Relaxed structures: Na2SeO3

Biaxial strain was applied to Na2SeO3 in the (0001) plane. Positive strain is tensile. Indices refer to the conventional cell of the ordered crystal (P321). The atoms and the rest of the lattice relaxed, so that the only stress is the imposed one.

Na2SeO3 (P321), +0.75% biaxial strain in the (0001) plane, relaxed in PBEsol (VASP):
{"group": "P321", "cell": {"a": 5.634, "c": 6.299}, "sites": [["Na", "1a", 0, 0, 0], ["Na", "1b", 0, 0, 0.5], ["Na", "2d", "1/3", "2/3", 0.3722], ["O", "6g", 0.0947, 0.727, 0.7356], ["Se", "2d", "1/3", "2/3", 0.8546]]}

Na2SeO3 (P321), +1.5% biaxial strain in the (0001) plane, relaxed in PBEsol (VASP):
{"group": "P321", "cell": {"a": 5.676, "c": 6.274}, "sites": [["Na", "1a", 0, 0, 0], ["Na", "1b", 0, 0, 0.5], ["Na", "2d", "1/3", "2/3", 0.3716], ["O", "6g", 0.097, 0.7279, 0.7354], ["Se", "2d", "1/3", "2/3", 0.8548]]}

Na2SeO3 (P321), +2.25% biaxial strain in the (0001) plane, relaxed in PBEsol (VASP):
{"group": "P321", "cell": {"a": 5.718, "c": 6.25}, "sites": [["Na", "1a", 0, 0, 0], ["Na", "1b", 0, 0, 0.5], ["Na", "2d", "1/3", "2/3", 0.3713], ["O", "6g", 0.0995, 0.7289, 0.7352], ["Se", "2d", "1/3", "2/3", 0.8549]]}

Na2SeO3 (P321), +2.25% biaxial strain in the (0001) plane, other dimensions held, relaxed in PBEsol (VASP):
{"group": "P321", "cell": {"a": 5.718, "c": 6.324}, "sites": [["Na", "1a", 0, 0, 0], ["Na", "1b", 0, 0, 0.5], ["Na", "2d", "1/3", "2/3", 0.3707], ["O", "6g", 0.0987, 0.7282, 0.7346], ["Se", "2d", "1/3", "2/3", 0.8525]]}
